Relaxed structures: Cu3Sn

In Cu3Sn, one Sn atom in 6 was replaced by Fe or Ge. All runs used one cell of 24 atoms, in which the atoms and the lattice relaxed.

Fe substituting for Sn in Cu3Sn (P63/mmc), 1 in 6, spin-polarized, relaxed in r2SCAN:
{"group": "R32", "cell": {"a": 9.374, "c": 12.929}, "sites": [["Cu", "9d", 0, 0.8162, 0], ["Cu", "9e", 0, 0.519, 0.5], ["Cu", "18f", 0.0008, 0.8323, 0.3357], ["Cu", "18f", 0.0125, 0.5125, 0.1661], ["Fe", "3b", 0, 0, 0.5], ["Sn", "6c", 0, 0, 0.1646], ["Sn", "9d", 0, 0.3335, 0]]}

Fe substituting for Sn in Cu3Sn (P63/mmc), 1 in 6, spin-polarized, relaxed in PBEsol:
{"group": "R32", "cell": {"a": 9.329, "c": 12.841}, "sites": [["Cu", "9d", 0, 0.8131, 0], ["Cu", "9e", 0, 0.5196, 0.5], ["Cu", "18f", 0.0013, 0.835, 0.3362], ["Cu", "18f", 0.0133, 0.5125, 0.1657], ["Fe", "3b", 0, 0, 0.5], ["Sn", "6c", 0, 0, 0.1633], ["Sn", "9d", 0, 0.3325, 0]]}

Fe substituting for Sn in Cu3Sn (P63/mmc), 1 in 6, spin-polarized, relaxed in HSE06:
{"group": "R32", "cell": {"a": 9.475, "c": 13.096}, "sites": [["Cu", "9d", 0, 0.8247, 0], ["Cu", "9e", 0, 0.5143, 0.5], ["Cu", "18f", 0.0008, 0.8285, 0.6649], ["Cu", "18f", 0.0087, 0.5106, 0.1668], ["Fe", "3b", 0, 0, 0.5], ["Sn", "6c", 0, 0, 0.1678], ["Sn", "9d", 0, 0.3356, 0]]}

Ge substituting for Sn in Cu3Sn (P63/mmc), 1 in 6, relaxed in r2SCAN:
{"group": "R32", "cell": {"a": 9.49, "c": 12.728}, "sites": [["Cu", "9d", 0, 0.5162, 0], ["Cu", "9e", 0, 0.8058, 0.5], ["Cu", "18f", 0.0035, 0.836, 0.8353], ["Cu", "18f", 0.0078, 0.512, 0.6655], ["Ge", "3a", 0, 0, 0], ["Sn", "6c", 0, 0, 0.3401], ["Sn", "9e", 0, 0.3296, 0.5]]}

Ge substituting for Sn in Cu3Sn (P63/mmc), 1 in 6, relaxed in PBEsol:
{"group": "R32", "cell": {"a": 9.441, "c": 12.668}, "sites": [["Cu", "9d", 0, 0.5159, 0], ["Cu", "9e", 0, 0.8061, 0.5], ["Cu", "18f", 0.0034, 0.8361, 0.8352], ["Cu", "18f", 0.0077, 0.5118, 0.6655], ["Ge", "3a", 0, 0, 0], ["Sn", "6c", 0, 0, 0.3404], ["Sn", "9e", 0, 0.3297, 0.5]]}

Ge substituting for Sn in Cu3Sn (P63/mmc), 1 in 6, relaxed in HSE06:
{"group": "R32", "cell": {"a": 9.55, "c": 12.916}, "sites": [["Cu", "9d", 0, 0.814, 0], ["Cu", "9e", 0, 0.5139, 0.5], ["Cu", "18f", 0.0022, 0.8339, 0.336], ["Cu", "18f", 0.0069, 0.51, 0.1658], ["Ge", "3b", 0, 0, 0.5], ["Sn", "6c", 0, 0, 0.1629], ["Sn", "9d", 0, 0.3305, 0]]}
